Relaxed structures: VRu

In VRu, one V atom in 16 was replaced by Na, Mg or Co. All runs used one cell of 32 atoms, in which the atoms and the lattice relaxed.

Na substituting for V in VRu (Pm-3m), 1 in 16, relaxed in r2SCAN (our DFT code):
{"group": "Fm-3m", "cell": {"a": 11.968}, "sites": [["Na", "4a", 0, 0, 0], ["Ru", "32f", 0.1218, 0.1218, 0.3782], ["Ru", "32f", 0.1285, 0.1285, 0.1285], ["V", "4b", 0, 0, 0.5], ["V", "8c", 0.25, 0.25, 0.25], ["V", "24d", 0, 0.25, 0.25], ["V", "24e", 0, 0, 0.2465]]}

Na substituting for V in VRu (Pm-3m), 1 in 16, relaxed in PBEsol (our DFT code):
{"group": "Fm-3m", "cell": {"a": 11.905}, "sites": [["Na", "4a", 0, 0, 0], ["Ru", "32f", 0.1219, 0.1219, 0.3781], ["Ru", "32f", 0.1284, 0.1284, 0.1284], ["V", "4b", 0, 0, 0.5], ["V", "8c", 0.25, 0.25, 0.25], ["V", "24d", 0, 0.25, 0.25], ["V", "24e", 0, 0, 0.2464]]}

Mg substituting for V in VRu (Pm-3m), 1 in 16, relaxed in r2SCAN (our DFT code):
{"group": "Fm-3m", "cell": {"a": 11.961}, "sites": [["Mg", "4a", 0, 0, 0], ["Ru", "32f", 0.1221, 0.1221, 0.3779], ["Ru", "32f", 0.1273, 0.1273, 0.1273], ["V", "4b", 0, 0, 0.5], ["V", "8c", 0.25, 0.25, 0.25], ["V", "24d", 0, 0.25, 0.25], ["V", "24e", 0, 0, 0.2464]]}

Mg substituting for V in VRu (Pm-3m), 1 in 16, relaxed in PBEsol (our DFT code):
{"group": "Fm-3m", "cell": {"a": 11.899}, "sites": [["Mg", "4a", 0, 0, 0], ["Ru", "32f", 0.1223, 0.1223, 0.3777], ["Ru", "32f", 0.1273, 0.1273, 0.1273], ["V", "4b", 0, 0, 0.5], ["V", "8c", 0.25, 0.25, 0.25], ["V", "24d", 0, 0.25, 0.25], ["V", "24e", 0, 0, 0.2465]]}

Co substituting for V in VRu (Pm-3m), 1 in 16, spin-polarized, relaxed in r2SCAN (VASP) (doubtful):
{"group": "Fm-3m", "cell": {"a": 11.989}, "sites": [["Co", "4a", 0, 0, 0], ["Ru", "32f", 0.1226, 0.1226, 0.3774], ["Ru", "32f", 0.1262, 0.1262, 0.1262], ["V", "4b", 0, 0, 0.5], ["V", "8c", 0.25, 0.25, 0.25], ["V", "24d", 0, 0.25, 0.25], ["V", "24e", 0, 0, 0.2432]]}

Co substituting for V in VRu (Pm-3m), 1 in 16, spin-polarized, relaxed in PBEsol (our DFT code):
{"group": "Fm-3m", "cell": {"a": 11.863}, "sites": [["Co", "4a", 0, 0, 0], ["Ru", "32f", 0.1217, 0.1217, 0.3783], ["Ru", "32f", 0.1277, 0.1277, 0.1277], ["V", "4b", 0, 0, 0.5], ["V", "8c", 0.25, 0.25, 0.25], ["V", "24d", 0, 0.25, 0.25], ["V", "24e", 0, 0, 0.2392]]}
